Crystal record: ZnGeCl6 (R-3)

ZnGeCl6 was derived from ZnSnCl6 (R-3; itself made from AlH3 by substitution) by replacing Sn by Ge.

The geometry is from PBE (VASP, 500 eV cutoff) under symmetry constraints. Single-point runs followed with the hybrid HSE06@PBE (GPAW) and r2SCAN+D3(BJ) (GPAW). Values from the machine-learned potential MACE-MPA-0 follow a separate relaxation.

Computing times, on virtual CPUs of a shared server
Method | k-points | One run
PBE (VASP) | 5×5×5 | not given
r2SCAN+D3(BJ) (GPAW) | 5×5×5 | 14 min on 2 CPUs
HSE06@PBE (GPAW) | 3×3×3 | 90 s on 2 CPUs
MACE-MPA-0 | n/a | under 1 s on 1 CPU
One run is the wall time to compute the 8-atom cell from scratch, at fixed geometry with those k-points, plus any analysis of its bands, orbitals and charges, which differs between methods.

The crystal is trigonal, R-3 (No. 148, hexagonal axes), with a = 6.182 Å, c = 16.461 Å. Its sites are Cl 18f (0.3610, 0.0152, 0.2520); Zn 3b (0, 0, 1/2); Ge 3a (0, 0, 0). Zn has 6 Cl at 2.51 Å; Ge has 6 Cl at 2.35 Å.

Property | Method and value
Band gap (eV) | PBE gives 1.43, HSE06@PBE gives 2.43, r2SCAN+D3(BJ) gives 1.74
Formation energy (eV/atom) | PBE gives −0.772, MACE-MPA-0 gives −0.884
Volume per atom (Å³) | PBE gives 22.70, MACE-MPA-0 gives 23.46
Bulk modulus (GPa) | PBE gives 27, MACE-MPA-0 gives 20
Harmonic-mean electron mass (m_e) | PBE gives 0.537, r2SCAN+D3(BJ) gives 0.583
Harmonic-mean hole mass (m_e) | PBE gives 0.97, r2SCAN+D3(BJ) gives 1.01
Long-wavelength refractive index | PBE gives 2.18
Shear modulus (GPa) | PBE gives 14, MACE-MPA-0 gives 10
Debye temperature from elasticity (K) | PBE gives 246, MACE-MPA-0 gives 210

In PBE the gap is direct; the valence edge is mainly Cl p; the conduction edge is mainly Cl p and Ge s.

At 0 K, PBE finds no imaginary vibration at the zone centre.